Computed properties of AgIn5S4Se4 (P-42m)

The starting structure is a calculated one, made by putting other elements into a structure from the Materials Project or the Crystallography Open Database and relaxing it with the learned potential PET-OMat.

The geometry is from r2SCAN (our DFT code, 500 eV cutoff) under symmetry constraints. Single-point runs followed with the hybrid HSE06 (our DFT code).

Computing times, on virtual CPUs of a shared AMD EPYC server
Method | k-points | One run
r2SCAN (our DFT code) | 4×4×2 | 61 s on 1 CPU
MS2 (GPAW) | 4×4×2 | not given
HSE06 (our DFT code) | 3×3×1 | 80 s on 1 CPU
DD-r2SCANH (VASP) | 3×3×1 | not given
One run is the wall time to compute the 14-atom cell from scratch, at fixed geometry with those k-points, plus any analysis of its bands, orbitals and charges, which differs between methods. One run of DD-r2SCANH (VASP) leaves out the run for its permittivity.

The formation energy's elemental references include the S8 molecule. For the thermal conductivity, force constants were fitted to randomly displaced supercells, with k-meshes of their own, for the phonons' Boltzmann equation with three-phonon, four-phonon and isotope scattering. The crystal is perfect, ordered and at its 0 K volume, and conduction and scattering by electrons are left out. With r2SCAN or PBEsol, half of about 90 measured crystals came within a fifth and nine in ten within a factor of 2, not counting the softest and most anharmonic, for which no value is given. Heat that tunnels between modes is added, by Wigner's formula. A random alloy can conduct several times less than an ordered one, and tens of times less if its masses differ widely. A learned potential lacks long-range dipole forces, and is typically 10 to 25% from DFT.

Property | r2SCAN | HSE06
Band gap (eV) | 0.67 | 1.20
Formation energy (eV/atom) | −0.672 | n/a
Volume per atom (Å³) | 27.58 | n/a
Mean lattice thermal conductivity at 300 K (W/(m K)) | 2.16 | n/a

In r2SCAN the gap is indirect; the valence edge is mainly Se p; the conduction edge is mainly In s and Se p. Local-orbital PBEsol in the program CP2K disagrees on the band gap, giving 0.13 eV. LDA in the program Quantum ESPRESSO disagrees on the band gap, giving 0.15 eV.

At 0 K, r2SCAN finds no imaginary vibration at the zone centre.

data_AgIn5S4Se4
_symmetry_space_group_name_H-M 'P-42m'
_symmetry_Int_Tables_number 111
_cell_length_a 5.748
_cell_length_b 5.748
_cell_length_c 11.687
_cell_angle_alpha 90
_cell_angle_beta 90
_cell_angle_gamma 90
loop_
_atom_site_label
_atom_site_fract_x
_atom_site_fract_y
_atom_site_fract_z
S1 0.2376 0.2376 0.6094
Se1 0.2708 0.2708 0.1264
Ag1 0 0 0
In1 0.5 0.5 0.5
In2 0 0.5 0.2578